Relaxed structures: BaCu2S2

Biaxial strain was applied to BaCu2S2 in the (001) plane. Positive strain is tensile. Indices refer to the conventional cell of the ordered crystal (I4/mmm). The atoms and the rest of the lattice relaxed, so that the only stress is the imposed one.

BaCu2S2 (I4/mmm), relaxed in PBE (VASP):
{"group": "I4/mmm", "cell": {"a": 3.915, "c": 12.637}, "sites": [["Ba", "2a", 0, 0, 0], ["Cu", "4d", 0, 0.5, 0.25], ["S", "4e", 0, 0, 0.3611]]}

BaCu2S2 (I4/mmm), -3% biaxial strain in the (001) plane, relaxed in PBEsol (Quantum ESPRESSO) (doubtful):
{"group": "I4/mmm", "cell": {"a": 3.724, "c": 12.75}, "sites": [["Ba", "2a", 0, 0, 0], ["Cu", "4d", 0, 0.5, 0.25], ["S", "4e", 0, 0, 0.3625]]}

BaCu2S2 (I4/mmm), -3% biaxial strain in the (001) plane, relaxed in PBE (VASP):
{"group": "I4/mmm", "cell": {"a": 3.797, "c": 12.956}, "sites": [["Ba", "2a", 0, 0, 0], ["Cu", "4d", 0, 0.5, 0.25], ["S", "4e", 0, 0, 0.3627]]}

BaCu2S2 (I4/mmm), -1.5% biaxial strain in the (001) plane, relaxed in PBEsol (Quantum ESPRESSO) (doubtful):
{"group": "I4/mmm", "cell": {"a": 3.782, "c": 12.556}, "sites": [["Ba", "2a", 0, 0, 0], ["Cu", "4d", 0, 0.5, 0.25], ["S", "4e", 0, 0, 0.3618]]}

BaCu2S2 (I4/mmm), -1.5% biaxial strain in the (001) plane, relaxed in PBE (VASP):
{"group": "I4/mmm", "cell": {"a": 3.856, "c": 12.793}, "sites": [["Ba", "2a", 0, 0, 0], ["Cu", "4d", 0, 0.5, 0.25], ["S", "4e", 0, 0, 0.3619]]}

BaCu2S2 (I4/mmm), +1.5% biaxial strain in the (001) plane, relaxed in PBEsol (Quantum ESPRESSO) (doubtful):
{"group": "I4/mmm", "cell": {"a": 3.897, "c": 12.261}, "sites": [["Ba", "2a", 0, 0, 0], ["Cu", "4d", 0, 0.5, 0.25], ["S", "4e", 0, 0, 0.3602]]}

BaCu2S2 (I4/mmm), +1.5% biaxial strain in the (001) plane, relaxed in PBE (VASP):
{"group": "I4/mmm", "cell": {"a": 3.973, "c": 12.484}, "sites": [["Ba", "2a", 0, 0, 0], ["Cu", "4d", 0, 0.5, 0.25], ["S", "4e", 0, 0, 0.3601]]}

BaCu2S2 (I4/mmm), +3% biaxial strain in the (001) plane, relaxed in PBE (VASP):
{"group": "I4/mmm", "cell": {"a": 4.032, "c": 12.333}, "sites": [["Ba", "2a", 0, 0, 0], ["Cu", "4d", 0, 0.5, 0.25], ["S", "4e", 0, 0, 0.3591]]}

BaCu2S2 (I4/mmm), +3% biaxial strain in the (001) plane, other dimensions held, relaxed in PBE (VASP):
{"group": "I4/mmm", "cell": {"a": 4.032, "c": 12.637}, "sites": [["Ba", "2a", 0, 0, 0], ["Cu", "4d", 0, 0.5, 0.25], ["S", "4e", 0, 0, 0.3586]]}
